Relaxed structures: Pt4Se7Te

In Pt4Se7Te, every Pt atom was replaced by Mo or Hf. Each began in the structure of Pt4Se7Te, and the atoms and the lattice relaxed within its symmetry.

Pt4Se7Te (Cm), relaxed in PBEsol (GPAW):
{"group": "Cm", "cell": {"a": 9.802, "b": 7.594, "c": 8.183, "beta": 126.54}, "sites": [["Pt", "2a", 0.4975, 0, 0.4958], ["Pt", "2a", 0.4997, 0.5, 0.4997], ["Pt", "4b", 0.2492, 0.2471, 0.0022], ["Se", "2a", 0.197, 0, 0.169], ["Se", "2a", 0.2047, 0.5, 0.1669], ["Se", "2a", 0.2943, 0, 0.8342], ["Se", "4b", 0.0429, 0.2503, 0.3314], ["Se", "4b", 0.4564, 0.2486, 0.6669], ["Te", "2a", 0.3097, 0.5, 0.8334]]}

Pt4Se7Te (Cm), relaxed in optB88-vdW (CP2K) (doubtful: it relaxed to a cell whose proportions differ from the given one's by over 8%):
{"group": "Cm", "cell": {"a": 10.787, "b": 7.662, "c": 8.538, "beta": 128.98}, "sites": [["Pt", "2a", 0.0007, 0, 0.5002], ["Pt", "2a", 0.0028, 0.5, 0.5045], ["Pt", "4b", 0.2507, 0.2532, 0.9976], ["Se", "2a", 0.213, 0.5, 0.1656], ["Se", "2a", 0.2887, 0, 0.8333], ["Se", "2a", 0.296, 0.5, 0.8311], ["Se", "4b", 0.0372, 0.2517, 0.3332], ["Se", "4b", 0.4641, 0.2494, 0.6686], ["Te", "2a", 0.1947, 0, 0.1663]]}

Mo4Se7Te (Cm), relaxed in optB88-vdW (CP2K):
{"group": "Cm", "cell": {"a": 12.175, "b": 6.715, "c": 9.031, "beta": 131.69}, "sites": [["Mo", "2a", 0.4626, 0.5, 0.49], ["Mo", "2a", 0.4671, 0, 0.4937], ["Mo", "4b", 0.2902, 0.2517, 0.5163], ["Se", "2a", 0.0595, 0.5, 0.2918], ["Se", "2a", 0.4703, 0, 0.7816], ["Se", "2a", 0.4729, 0.5, 0.7837], ["Se", "4b", 0.1904, 0.2483, 0.7094], ["Se", "4b", 0.2826, 0.2486, 0.2258], ["Te", "2a", 0.0414, 0, 0.2564]]}

Hf4Se7Te (Cm), relaxed in optB88-vdW (CP2K):
{"group": "Cm", "cell": {"a": 12.791, "b": 7.597, "c": 9.169, "beta": 134.15}, "sites": [["Hf", "2a", 0.4959, 0, 0.4958], ["Hf", "2a", 0.4991, 0.5, 0.5002], ["Hf", "4b", 0.248, 0.2476, 0.002], ["Se", "2a", 0.2086, 0.5, 0.1661], ["Se", "2a", 0.2089, 0, 0.1682], ["Se", "2a", 0.2869, 0, 0.8328], ["Se", "4b", 0.0377, 0.2493, 0.3329], ["Se", "4b", 0.4602, 0.2481, 0.6669], ["Te", "2a", 0.3089, 0.5, 0.8333]]}

Hf4Se7Te (Cm), held on the lattice of Pt4Se7Te, relaxed in PBEsol (GPAW):
{"group": "Cm", "cell": {"a": 9.801, "b": 7.594, "c": 8.185, "beta": 126.54}, "sites": [["Hf", "2a", 0.0446, 0.5, 0.511], ["Hf", "2a", 0.4722, 0.5, 0.5042], ["Hf", "4b", 0.2463, 0.2574, 0.9902], ["Se", "2a", 0.1702, 0.5, 0.1516], ["Se", "2a", 0.2888, 0, 0.8145], ["Se", "2a", 0.339, 0.5, 0.8541], ["Se", "4b", 0.0515, 0.225, 0.3321], ["Se", "4b", 0.4414, 0.2218, 0.6626], ["Te", "2a", 0.2065, 0, 0.1948]]}

Hf4Se7Te (Cm), held on the lattice of Pt4Se7Te, relaxed in optB88-vdW (CP2K) (doubtful: it relaxed to a cell whose proportions differ from the given one's by over 8%):
{"group": "Cm", "cell": {"a": 10.787, "b": 7.663, "c": 8.538, "beta": 128.98}, "sites": [["Hf", "2a", 0.0063, 0.5, 0.5077], ["Hf", "2a", 0.4995, 0.5, 0.5006], ["Hf", "4b", 0.2522, 0.2542, 0.9961], ["Se", "2a", 0.1969, 0.5, 0.1656], ["Se", "2a", 0.3042, 0, 0.8311], ["Se", "2a", 0.3056, 0.5, 0.8292], ["Se", "4b", 0.0529, 0.2521, 0.3347], ["Se", "4b", 0.4471, 0.2497, 0.6683], ["Te", "2a", 0.183, 0, 0.1677]]}
